Relaxed structures: Hf5ZrGa2O2

In Hf5ZrGa2O2, every Hf atom was replaced by Ti or Sn. Each began in the structure of Hf5ZrGa2O2, and the atoms and the lattice relaxed within its symmetry.

Hf5ZrGa2O2 (Amm2), relaxed in r2SCAN+D3(BJ)-ATM:
{"group": "Amm2", "cell": {"a": 8.617, "b": 3.398, "c": 11.076}, "sites": [["Ga", "2a", 0, 0, 0.2528], ["Ga", "2b", 0.5, 0, 0.7455], ["Hf", "2b", 0.5, 0, 0.053], ["Hf", "4c", 0.2003, 0, 0.6354], ["Hf", "4c", 0.3008, 0, 0.3649], ["O", "4c", 0.2533, 0, 0.0002], ["Zr", "2a", 0, 0, 0.9478]]}

Hf5ZrGa2O2 (Amm2), relaxed in HISS:
{"group": "Amm2", "cell": {"a": 8.641, "b": 3.365, "c": 11.209}, "sites": [["Ga", "2a", 0, 0, 0.2552], ["Ga", "2b", 0.5, 0, 0.7435], ["Hf", "2b", 0.5, 0, 0.0518], ["Hf", "4c", 0.1995, 0, 0.6362], ["Hf", "4c", 0.3008, 0, 0.364], ["O", "4c", 0.253, 0, 0.0001], ["Zr", "2a", 0, 0, 0.9488]]}

ZrTi5Ga2O2 (Amm2), relaxed in PBEsol:
{"group": "Amm2", "cell": {"a": 8.406, "b": 3.133, "c": 10.42}, "sites": [["Ga", "2a", 0, 0, 0.2422], ["Ga", "2b", 0.5, 0, 0.7495], ["O", "4c", 0.2599, 0, 0.0008], ["Ti", "2b", 0.5, 0, 0.0439], ["Ti", "4c", 0.22, 0, 0.631], ["Ti", "4c", 0.2922, 0, 0.371], ["Zr", "2a", 0, 0, 0.9588]]}

ZrTi5Ga2O2 (Amm2), relaxed in r2SCAN+D3(BJ)-ATM:
{"group": "Amm2", "cell": {"a": 8.395, "b": 3.155, "c": 10.474}, "sites": [["Ga", "2a", 0, 0, 0.2426], ["Ga", "2b", 0.5, 0, 0.7485], ["O", "4c", 0.2602, 0, 0.0009], ["Ti", "2b", 0.5, 0, 0.0459], ["Ti", "4c", 0.2176, 0, 0.6327], ["Ti", "4c", 0.2944, 0, 0.3695], ["Zr", "2a", 0, 0, 0.9567]]}

ZrTi5Ga2O2 (Amm2), relaxed in HSE06:
{"group": "Amm2", "cell": {"a": 8.445, "b": 3.129, "c": 10.492}, "sites": [["Ga", "2a", 0, 0, 0.2423], ["Ga", "2b", 0.5, 0, 0.7494], ["O", "4c", 0.2599, 0, 0.0007], ["Ti", "2b", 0.5, 0, 0.0446], ["Ti", "4c", 0.2214, 0, 0.6318], ["Ti", "4c", 0.2905, 0, 0.3701], ["Zr", "2a", 0, 0, 0.9584]]}

ZrTi5Ga2O2 (Amm2), relaxed in HISS:
{"group": "Amm2", "cell": {"a": 8.462, "b": 3.068, "c": 10.582}, "sites": [["Ga", "2a", 0, 0, 0.2439], ["Ga", "2b", 0.5, 0, 0.7476], ["O", "4c", 0.2606, 0, 0.0003], ["Ti", "2b", 0.5, 0, 0.0427], ["Ti", "4c", 0.2233, 0, 0.6358], ["Ti", "4c", 0.288, 0, 0.3664], ["Zr", "2a", 0, 0, 0.9608]]}

ZrSn5Ga2O2 (Amm2), unstable to distortion according to a learned potential, relaxed in PBEsol:
{"group": "Amm2", "cell": {"a": 8.82, "b": 4.339, "c": 10.478}, "sites": [["Ga", "2a", 0, 0, 0.2664], ["Ga", "2b", 0.5, 0, 0.7247], ["O", "4c", 0.2275, 0, 0.9805], ["Sn", "2b", 0.5, 0, 0.0363], ["Sn", "4c", 0.1769, 0, 0.6534], ["Sn", "4c", 0.3046, 0, 0.3713], ["Zr", "2a", 0, 0, 0.9622]]}

ZrSn5Ga2O2 (Amm2), unstable to distortion according to a learned potential, relaxed in r2SCAN+D3(BJ)-ATM:
{"group": "Amm2", "cell": {"a": 8.837, "b": 4.399, "c": 10.438}, "sites": [["Ga", "2a", 0, 0, 0.2656], ["Ga", "2b", 0.5, 0, 0.7198], ["O", "4c", 0.2285, 0, 0.9759], ["Sn", "2b", 0.5, 0, 0.0316], ["Sn", "4c", 0.1766, 0, 0.657], ["Sn", "4c", 0.2994, 0, 0.376], ["Zr", "2a", 0, 0, 0.9651]]}

ZrSn5Ga2O2 (Amm2), unstable to distortion according to a learned potential, relaxed in HSE06:
{"group": "Amm2", "cell": {"a": 8.852, "b": 4.407, "c": 10.581}, "sites": [["Ga", "2a", 0, 0, 0.2641], ["Ga", "2b", 0.5, 0, 0.7231], ["O", "4c", 0.2258, 0, 0.9748], ["Sn", "2b", 0.5, 0, 0.0343], ["Sn", "4c", 0.177, 0, 0.6559], ["Sn", "4c", 0.3003, 0, 0.3769], ["Zr", "2a", 0, 0, 0.9631]]}

ZrSn5Ga2O2 (Amm2), unstable to distortion according to a learned potential, relaxed in HISS:
{"group": "Amm2", "cell": {"a": 8.818, "b": 4.422, "c": 10.494}, "sites": [["Ga", "2a", 0, 0, 0.2625], ["Ga", "2b", 0.5, 0, 0.7213], ["O", "4c", 0.2263, 0, 0.9718], ["Sn", "2b", 0.5, 0, 0.0317], ["Sn", "4c", 0.1775, 0, 0.6578], ["Sn", "4c", 0.2967, 0, 0.3803], ["Zr", "2a", 0, 0, 0.9646]]}

ZrTi5Ga2O2 (Amm2), held on the lattice of Hf5ZrGa2O2, relaxed in r2SCAN:
{"group": "Amm2", "cell": {"a": 8.636, "b": 3.406, "c": 11.112}, "sites": [["Ga", "2a", 0, 0, 0.244], ["Ga", "2b", 0.5, 0, 0.746], ["O", "4c", 0.2601, 0, 0.0009], ["Ti", "2b", 0.5, 0, 0.0477], ["Ti", "4c", 0.2161, 0, 0.6249], ["Ti", "4c", 0.2983, 0, 0.3779], ["Zr", "2a", 0, 0, 0.9548]]}

ZrTi5Ga2O2 (Amm2), held on the lattice of Hf5ZrGa2O2, relaxed in PBEsol:
{"group": "Amm2", "cell": {"a": 8.593, "b": 3.396, "c": 10.981}, "sites": [["Ga", "2a", 0, 0, 0.2433], ["Ga", "2b", 0.5, 0, 0.7477], ["O", "4c", 0.2596, 0, 0.0009], ["Ti", "2b", 0.5, 0, 0.0465], ["Ti", "4c", 0.2174, 0, 0.6226], ["Ti", "4c", 0.2968, 0, 0.3798], ["Zr", "2a", 0, 0, 0.9559]]}

ZrTi5Ga2O2 (Amm2), held on the lattice of Hf5ZrGa2O2, relaxed in r2SCAN+D3(BJ)-ATM:
{"group": "Amm2", "cell": {"a": 8.616, "b": 3.397, "c": 11.08}, "sites": [["Ga", "2a", 0, 0, 0.2439], ["Ga", "2b", 0.5, 0, 0.7461], ["O", "4c", 0.2601, 0, 0.001], ["Ti", "2b", 0.5, 0, 0.048], ["Ti", "4c", 0.2157, 0, 0.6254], ["Ti", "4c", 0.2986, 0, 0.3774], ["Zr", "2a", 0, 0, 0.9544]]}

ZrTi5Ga2O2 (Amm2), held on the lattice of Hf5ZrGa2O2, relaxed in HSE06:
{"group": "Amm2", "cell": {"a": 8.671, "b": 3.378, "c": 11.202}, "sites": [["Ga", "2a", 0, 0, 0.2446], ["Ga", "2b", 0.5, 0, 0.7449], ["O", "4c", 0.2601, 0, 0.0007], ["Ti", "2b", 0.5, 0, 0.0458], ["Ti", "4c", 0.219, 0, 0.6222], ["Ti", "4c", 0.2972, 0, 0.3812], ["Zr", "2a", 0, 0, 0.9566]]}

ZrTi5Ga2O2 (Amm2), held on the lattice of Hf5ZrGa2O2, relaxed in HISS:
{"group": "Amm2", "cell": {"a": 8.642, "b": 3.364, "c": 11.208}, "sites": [["Ga", "2a", 0, 0, 0.2452], ["Ga", "2b", 0.5, 0, 0.7426], ["O", "4c", 0.2603, 0, 0.0007], ["Ti", "2b", 0.5, 0, 0.0465], ["Ti", "4c", 0.2173, 0, 0.6243], ["Ti", "4c", 0.2982, 0, 0.3802], ["Zr", "2a", 0, 0, 0.9553]]}
